Computed properties of YTaP2Cl2 (P-6m2)

This crystal was built from ScTaP2Cl2 (P-6m2; itself made from MoS2 by substitution) by replacing Sc by Y.

r2SCAN+D3(BJ): meta-GGA DFT (VASP), gave the structure
rev-vdW-DF2: plane-wave DFT (Quantum ESPRESSO), relaxed for itself
LDA: plane-wave DFT (GPAW), relaxed for itself
LDA (VWN): all-electron DFT (FLEUR), at the r2SCAN+D3(BJ) geometry

Computing times, on virtual CPUs of a shared Intel Xeon server
Method | k-points | One run
r2SCAN+D3(BJ) (VASP) | 13×13×3 | not given
r2SCAN+D3(BJ) (GPAW) | 13×13×3 | 4.4 min on 2 CPUs
rev-vdW-DF2 (Quantum ESPRESSO) | 13×13×3 | not given
LDA (GPAW) | 13×13×3 | 94 s on 2 CPUs
LDA (VWN) (FLEUR) | 13×13×3 | not given
SCAN (GPAW) | 13×13×3 | 4.2 min on 2 CPUs
One run is the wall time to compute the 6-atom cell from scratch, at fixed geometry with those k-points, plus any analysis of its bands, orbitals and charges, which differs between methods.

A machine-learned potential finds that this structure, once disturbed, distorts and gains at least 359 meV per atom. The formation energy's elemental references include orthorhombic P. The density of states is a broadened average over interpolated bands, and can be 20% or more from the value at the Fermi level itself.

The crystal is hexagonal (P-6m2). Its primitive cell in POSCAR format:
YTaP2Cl2
1.0
3.2254 0 0
-1.6127 2.7933 0
0 0 13.7407
P Cl Y Ta
2 2 1 1
Direct
0.6667 0.3333 0.3474
0.6667 0.3333 0.6526
0.3333 0.6667 0.1262
0.3333 0.6667 0.8738
0.3333 0.6667 0.5
0.6667 0.3333 0

Formation energy (eV/atom): r2SCAN+D3(BJ) gives −0.406, rev-vdW-DF2 gives −0.423, LDA gives −0.499
Volume per atom (Å³): r2SCAN+D3(BJ) gives 20.63, rev-vdW-DF2 gives 20.55, LDA gives 19.02
Density of states at E_F (states/eV per atom): r2SCAN+D3(BJ) gives 0.62, rev-vdW-DF2 gives 0.70, LDA gives 0.67, LDA (VWN) gives 0.69

It has no band gap in r2SCAN+D3(BJ), and the states at the Fermi level are mainly Ta d and P p. With 17×17×4 k-points in place of 13×13×3, r2SCAN+D3(BJ) gives a density of states at E_F of 0.57 states/eV per atom.